Computed properties of Sr2Au2SiGe (Pmm2)

Sr2Au2SiGe was derived from Sr2Cu2SiGe (Pmm2; itself made from SrCuGe by substitution) by replacing Cu by Au.

The geometry is from PBEsol (VASP, 500 eV cutoff) under symmetry constraints. Values from the machine-learned potential PET-OMat-S follow a separate relaxation.

Computing times, on virtual CPUs of a shared server
Method | k-points | One run
PBEsol (VASP) | 9×8×5 | not given
r2SCAN (GPAW) | 9×8×5 | 5.1 min on 8 CPUs
PET-OMat-S | n/a | under 1 s on 1 CPU
One run is the wall time to compute the 6-atom cell from scratch, at fixed geometry with those k-points, plus any analysis of its bands, orbitals and charges, which differs between methods.

The density of states is a broadened average over interpolated bands, and can be 20% or more from the value at the Fermi level itself.

The crystal is orthorhombic, Pmm2 (No. 25), with a = 4.332 Å, b = 4.426 Å, c = 7.564 Å. Its sites are Si 1b (0, 1/2, 0.664); Au 1b (0, 1/2, 0.989), 1d (1/2, 1/2, 0.509); Ge 1d (1/2, 1/2, 0.170); Sr 1c (1/2, 0, 0.833), 1a (0, 0, 0.334).

Property | PBEsol | PET-OMat-S
Formation energy (eV/atom) | −0.676 | −0.673
Volume per atom (Å³) | 24.17 | 25.25
Bulk modulus (GPa) | n/a | 55
Density of states at E_F (states/eV per atom) | 0.53 | n/a

It has no band gap in PBEsol.

At 0 K, PET-OMat-S finds no imaginary vibration in a supercell of 24 atoms.